Relaxed structures: Ni2AuSn

Films of Ni2AuSn with (001) faces were cut to different thicknesses. Each has the bulk's composition, and bare surfaces. Indices refer to the conventional cell of the ordered crystal (Cmcm). The in-plane lattice was held at the bulk's, and all atoms relaxed.

The (001) surface of Ni2AuSn (Cmcm), 4.3 Å film, relaxed in PBEsol (VASP):
8
Lattice="5.3361 0.0347 0 -1.9205 4.9787 0 0 0 15.1501" pbc="T T F"
Sn 0.641 3.234 6.154
Au 4.458 0.633 6.53
Ni 1.828 0.882 6.756
Ni 3.264 2.99 6.756
Ni 0.152 2.024 8.394
Ni 1.588 4.131 8.394
Au -1.042 4.38 8.62
Sn 2.775 1.78 8.996

The (001) surface of Ni2AuSn (Cmcm), 6.5 Å film, relaxed in PBEsol (VASP):
12
Lattice="5.3361 0.0347 0 -1.9205 4.9787 0 0 0 17.3001" pbc="T T F"
Sn 0.636 3.237 6.331
Au 4.392 0.678 6.567
Ni 1.695 0.802 6.615
Ni 3.29 3.143 6.615
Sn 2.768 1.784 8.65
Ni 0.147 1.953 8.65
Ni 1.652 4.161 8.65
Au -1.037 4.377 8.65
Au 4.392 0.678 10.733
Ni 1.695 0.802 10.685
Ni 3.29 3.143 10.685
Sn 0.636 3.237 10.969

The (001) surface of Ni2AuSn (Cmcm), 8.6 Å film, relaxed in PBEsol (VASP):
16
Lattice="5.3361 0.0347 0 -1.9205 4.9787 0 0 0 19.4502" pbc="T T F"
Sn 0.75 3.159 6.264
Au 4.505 0.601 6.523
Ni 1.832 0.726 6.661
Ni 3.41 3.043 6.661
Ni 0.167 1.917 8.558
Ni 1.693 4.157 8.558
Sn 2.807 1.758 8.735
Au -1.017 4.363 8.712
Au 4.433 0.65 10.738
Sn 0.608 3.256 10.715
Ni 1.723 0.857 10.892
Ni 3.249 3.096 10.892
Ni 0.005 1.97 12.789
Ni 1.584 4.287 12.789
Au -1.089 4.412 12.927
Sn 2.665 1.854 13.186
